Relaxed structures: NiBr2

Biaxial strain was applied to NiBr2 in the (0001) plane. Positive strain is tensile. The atoms and the rest of the lattice relaxed, so that the only stress is the imposed one.

NiBr2 (R-3m), spin-polarized, relaxed in vdW-DF-C09 (SIESTA):
{"group": "R-3m", "cell": {"a": 3.608, "c": 17.857}, "sites": [["Br", "6c", 0, 0, 0.2545], ["Ni", "3a", 0, 0, 0]]}

NiBr2 (R-3m), +0.8% biaxial strain in the (0001) plane, spin-polarized, relaxed in PBE+D3(BJ) (VASP):
{"group": "R-3m", "cell": {"a": 3.668, "c": 18.052}, "sites": [["Br", "6c", 0, 0, 0.256], ["Ni", "3a", 0, 0, 0]]}

NiBr2 (R-3m), +0.8% biaxial strain in the (0001) plane, spin-polarized, relaxed in r2SCAN+rVV10 (VASP):
{"group": "R-3m", "cell": {"a": 3.672, "c": 18.23}, "sites": [["Br", "6c", 0, 0, 0.2561], ["Ni", "3a", 0, 0, 0]]}

NiBr2 (R-3m), +0.8% biaxial strain in the (0001) plane, spin-polarized, relaxed in vdW-DF-C09 (SIESTA):
{"group": "R-3m", "cell": {"a": 3.637, "c": 17.757}, "sites": [["Br", "6c", 0, 0, 0.2547], ["Ni", "3a", 0, 0, 0]]}

NiBr2 (R-3m), +1.6% biaxial strain in the (0001) plane, spin-polarized, relaxed in PBE+D3(BJ) (VASP):
{"group": "R-3m", "cell": {"a": 3.697, "c": 17.959}, "sites": [["Br", "6c", 0, 0, 0.2562], ["Ni", "3a", 0, 0, 0]]}

NiBr2 (R-3m), +1.6% biaxial strain in the (0001) plane, spin-polarized, relaxed in r2SCAN+rVV10 (VASP):
{"group": "R-3m", "cell": {"a": 3.701, "c": 18.15}, "sites": [["Br", "6c", 0, 0, 0.2563], ["Ni", "3a", 0, 0, 0]]}

NiBr2 (R-3m), +1.6% biaxial strain in the (0001) plane, spin-polarized, relaxed in vdW-DF-C09 (SIESTA):
{"group": "R-3m", "cell": {"a": 3.666, "c": 17.651}, "sites": [["Br", "6c", 0, 0, 0.2549], ["Ni", "3a", 0, 0, 0]]}

NiBr2 (R-3m), +2.4% biaxial strain in the (0001) plane, spin-polarized, relaxed in PBE+D3(BJ) (VASP):
{"group": "R-3m", "cell": {"a": 3.726, "c": 17.863}, "sites": [["Br", "6c", 0, 0, 0.2564], ["Ni", "3a", 0, 0, 0]]}

NiBr2 (R-3m), +2.4% biaxial strain in the (0001) plane, spin-polarized, relaxed in r2SCAN+rVV10 (VASP):
{"group": "R-3m", "cell": {"a": 3.73, "c": 18.058}, "sites": [["Br", "6c", 0, 0, 0.2564], ["Ni", "3a", 0, 0, 0]]}

NiBr2 (R-3m), +2.4% biaxial strain in the (0001) plane, spin-polarized, relaxed in vdW-DF-C09 (SIESTA):
{"group": "R-3m", "cell": {"a": 3.695, "c": 17.542}, "sites": [["Br", "6c", 0, 0, 0.2551], ["Ni", "3a", 0, 0, 0]]}

NiBr2 (R-3m), +2.4% biaxial strain in the (0001) plane, other dimensions held, spin-polarized, relaxed in PBE+D3(BJ) (VASP):
{"group": "R-3m", "cell": {"a": 3.726, "c": 18.145}, "sites": [["Br", "6c", 0, 0, 0.2574], ["Ni", "3a", 0, 0, 0]]}

NiBr2 (R-3m), +2.4% biaxial strain in the (0001) plane, other dimensions held, spin-polarized, relaxed in r2SCAN+rVV10 (VASP):
{"group": "R-3m", "cell": {"a": 3.73, "c": 18.324}, "sites": [["Br", "6c", 0, 0, 0.2574], ["Ni", "3a", 0, 0, 0]]}

NiBr2 (R-3m), +2.4% biaxial strain in the (0001) plane, other dimensions held, spin-polarized, relaxed in vdW-DF-C09 (SIESTA):
{"group": "R-3m", "cell": {"a": 3.695, "c": 17.858}, "sites": [["Br", "6c", 0, 0, 0.2562], ["Ni", "3a", 0, 0, 0]]}
